Relaxed structures: IrCo3Ni

In IrCo3Ni, a fraction x of the Ir atoms was replaced by Pt. Every composition used one cell of 10 atoms with 2 of these sites, and the atoms and the lattice relaxed.

IrCo3Ni (Cm), spin-polarized, relaxed in r2SCAN (our DFT code):
{"group": "Cm", "cell": {"a": 4.46, "b": 2.574, "c": 10.354, "beta": 98.33}, "sites": [["Co", "2a", 0.1992, 0, 0.5966], ["Co", "2a", 0.301, 0.5, 0.404], ["Co", "2a", 0.4035, 0, 0.2097], ["Ir", "2a", 0.5, 0.5, 0], ["Ni", "2a", 0.0963, 0.5, 0.7897]]}

IrCo3Ni (Cm), spin-polarized, relaxed in PBEsol (our DFT code):
{"group": "Cm", "cell": {"a": 4.426, "b": 2.558, "c": 10.216, "beta": 98.27}, "sites": [["Co", "2a", 0.1983, 0, 0.5954], ["Co", "2a", 0.3011, 0.5, 0.4034], ["Co", "2a", 0.4035, 0, 0.2104], ["Ir", "2a", 0.0005, 0, 0.0015], ["Ni", "2a", 0.0965, 0.5, 0.7894]]}

IrCo3Ni (Cm), spin-polarized, relaxed in GAM (VASP):
{"group": "Cm", "cell": {"a": 4.488, "b": 2.594, "c": 10.466, "beta": 98.13}, "sites": [["Co", "2a", 0.098, 0.5, 0.7923], ["Co", "2a", 0.199, 0, 0.5971], ["Co", "2a", 0.3008, 0.5, 0.4036], ["Ir", "2a", 0.4998, 0.5, 0.9991], ["Ni", "2a", 0.4024, 0, 0.208]]}

IrCo3Ni (Cm), spin-polarized, relaxed in r2SCAN+rVV10 (our DFT code):
{"group": "Cm", "cell": {"a": 4.446, "b": 2.566, "c": 10.314, "beta": 98.33}, "sites": [["Co", "2a", 0.1992, 0, 0.5966], ["Co", "2a", 0.301, 0.5, 0.404], ["Co", "2a", 0.4035, 0, 0.2098], ["Ir", "2a", 0.5, 0.5, 0], ["Ni", "2a", 0.0963, 0.5, 0.7896]]}

IrPtCo6Ni2 (Pm), spin-polarized, relaxed in PBEsol (our DFT code):
{"group": "Pm", "cell": {"a": 4.453, "b": 2.56, "c": 10.248, "beta": 98.42}, "sites": [["Co", "1a", 0.2001, 0, 0.596], ["Co", "1a", 0.5913, 0, 0.7891], ["Co", "1a", 0.8005, 0, 0.4047], ["Co", "1b", 0.0983, 0.5, 0.7861], ["Co", "1b", 0.3022, 0.5, 0.4043], ["Co", "1b", 0.6976, 0.5, 0.5968], ["Ir", "1b", 0.4994, 0.5, 0.998], ["Ni", "1a", 0.408, 0, 0.2115], ["Ni", "1b", 0.9025, 0.5, 0.2139], ["Pt", "1a", 0.0001, 0, 0.9997]]}

IrPtCo6Ni2 (Pm), spin-polarized, relaxed in GAM (VASP):
{"group": "Pm", "cell": {"a": 4.519, "b": 2.595, "c": 10.503, "beta": 98.42}, "sites": [["Co", "1a", 0.2001, 0, 0.597], ["Co", "1a", 0.5949, 0, 0.7913], ["Co", "1a", 0.8004, 0, 0.4035], ["Co", "1b", 0.1001, 0.5, 0.7894], ["Co", "1b", 0.3008, 0.5, 0.4036], ["Co", "1b", 0.6983, 0.5, 0.5973], ["Ir", "1b", 0.4993, 0.5, 0.9987], ["Ni", "1a", 0.4055, 0, 0.2092], ["Ni", "1b", 0.9009, 0.5, 0.2107], ["Pt", "1a", 0.9997, 0, 0.9993]]}

IrPtCo6Ni2 (Pm), spin-polarized, relaxed in r2SCAN+rVV10 (our DFT code):
{"group": "Pm", "cell": {"a": 4.469, "b": 2.566, "c": 10.328, "beta": 98.39}, "sites": [["Co", "1a", 0.199, 0, 0.596], ["Co", "1a", 0.5934, 0, 0.7896], ["Co", "1a", 0.7995, 0, 0.4032], ["Co", "1b", 0.1002, 0.5, 0.7874], ["Co", "1b", 0.3013, 0.5, 0.4034], ["Co", "1b", 0.6977, 0.5, 0.5965], ["Ir", "1b", 0.4995, 0.5, 0.9987], ["Ni", "1a", 0.4071, 0, 0.2111], ["Ni", "1b", 0.9019, 0.5, 0.2131], ["Pt", "1a", 0.0004, 0, 0.001]]}

IrPtCo6Ni2 (Pm), spin-polarized, relaxed in HSE06 (our DFT code):
{"group": "Pm", "cell": {"a": 4.601, "b": 2.61, "c": 10.724, "beta": 99.59}, "sites": [["Co", "1a", 0.1959, 0, 0.5968], ["Co", "1a", 0.5861, 0, 0.7912], ["Co", "1a", 0.7942, 0, 0.4045], ["Co", "1b", 0.0878, 0.5, 0.7914], ["Co", "1b", 0.3014, 0.5, 0.4019], ["Co", "1b", 0.6998, 0.5, 0.5984], ["Ir", "1b", 0.498, 0.5, 0.9992], ["Ni", "1a", 0.4211, 0, 0.2023], ["Ni", "1b", 0.9188, 0.5, 0.2127], ["Pt", "1a", 0.997, 0, 0.0016]]}

IrPtCo6Ni2 (Pm), spin-polarized, relaxed in HSEsol (our DFT code):
{"group": "Pm", "cell": {"a": 4.545, "b": 2.588, "c": 10.489, "beta": 99.63}, "sites": [["Co", "1a", 0.1946, 0, 0.5955], ["Co", "1a", 0.5872, 0, 0.7902], ["Co", "1a", 0.7901, 0, 0.4032], ["Co", "1b", 0.0903, 0.5, 0.7905], ["Co", "1b", 0.2978, 0.5, 0.4027], ["Co", "1b", 0.6983, 0.5, 0.5961], ["Ir", "1b", 0.5035, 0.5, 0.9992], ["Ni", "1a", 0.4186, 0, 0.2056], ["Ni", "1b", 0.9158, 0.5, 0.2141], ["Pt", "1a", 0.0037, 0, 0.0029]]}

PtCo3Ni (Cm), spin-polarized, relaxed in r2SCAN (our DFT code):
{"group": "Cm", "cell": {"a": 4.482, "b": 2.582, "c": 10.418, "beta": 98.24}, "sites": [["Co", "2a", 0.0951, 0.5, 0.7857], ["Co", "2a", 0.1989, 0, 0.5961], ["Co", "2a", 0.3007, 0.5, 0.4033], ["Ni", "2a", 0.4052, 0, 0.2147], ["Pt", "2a", 0.0001, 0, 0.0002]]}

PtCo3Ni (Cm), spin-polarized, relaxed in PBEsol (our DFT code):
{"group": "Cm", "cell": {"a": 4.45, "b": 2.567, "c": 10.301, "beta": 98.37}, "sites": [["Co", "2a", 0.095, 0.5, 0.7847], ["Co", "2a", 0.1988, 0, 0.5963], ["Co", "2a", 0.3015, 0.5, 0.4044], ["Ni", "2a", 0.4047, 0, 0.2152], ["Pt", "2a", 0.0001, 0, 0.9994]]}
